Relaxed structures: WMoP2Cl2

One point defect at a time was put into WMoP2Cl2: P vacancy (next to 3 Mo); P vacancy (next to 3 W); W vacancy. The perfect cell has 24 atoms. Its lattice was held, and the atoms relaxed.

A neutral P vacancy (next to 3 Mo) in WMoP2Cl2 (P3m1), 24-atom cell, spin-polarized, relaxed in PBE+D3(BJ) (GPAW):
{"group": "P3m1", "cell": {"a": 6.245, "c": 12.351}, "sites": [["Cl", "1a", 0, 0, 0.1245], ["Cl", "1c", "2/3", "1/3", 0.612], ["Cl", "3d", 0.0032, 0.5016, 0.1165], ["Cl", "3d", 0.1667, 0.3333, 0.6126], ["Mo", "1c", "2/3", "1/3", 0.2488], ["Mo", "3d", 0.1689, 0.3379, 0.2529], ["P", "1c", "2/3", "1/3", 0.8835], ["P", "3d", 0.1671, 0.3341, 0.8832], ["P", "3d", 0.5012, 0.0024, 0.3837], ["W", "1a", 0, 0, 0.7508], ["W", "3d", 0.5007, 0.0014, 0.7501]]}

A neutral P vacancy (next to 3 W) in WMoP2Cl2 (P3m1), 24-atom cell, relaxed in PBE+D3(BJ) (GPAW):
{"group": "P3m1", "cell": {"a": 6.245, "c": 12.351}, "sites": [["Cl", "1a", 0, 0, 0.1128], ["Cl", "1c", "2/3", "1/3", 0.6182], ["Cl", "3d", 0.1686, 0.3372, 0.6158], ["Cl", "3d", 0.5, 0.0001, 0.114], ["Mo", "1c", "2/3", "1/3", 0.2503], ["Mo", "3d", 0.1659, 0.3318, 0.2492], ["P", "1a", 0, 0, 0.383], ["P", "3d", 0.0013, 0.5006, 0.3828], ["P", "3d", 0.1661, 0.3323, 0.8848], ["W", "1a", 0, 0, 0.7516], ["W", "3d", 0.5005, 0.001, 0.7534]]}

A neutral W vacancy in WMoP2Cl2 (P3m1), 24-atom cell, relaxed in PBE+D3(BJ) (GPAW):
{"group": "P3m1", "cell": {"a": 6.245, "c": 12.351}, "sites": [["Cl", "1a", 0, 0, 0.1168], ["Cl", "1c", "2/3", "1/3", 0.6255], ["Cl", "3d", 0.0017, 0.5009, 0.113], ["Cl", "3d", 0.1689, 0.3379, 0.6181], ["Mo", "1c", "2/3", "1/3", 0.2467], ["Mo", "3d", 0.1674, 0.3348, 0.2501], ["P", "1a", 0, 0, 0.3839], ["P", "1c", "2/3", "1/3", 0.8877], ["P", "3d", 0.1505, 0.301, 0.8754], ["P", "3d", 0.5029, 0.0059, 0.383], ["W", "3d", 0.0037, 0.5018, 0.7561]]}
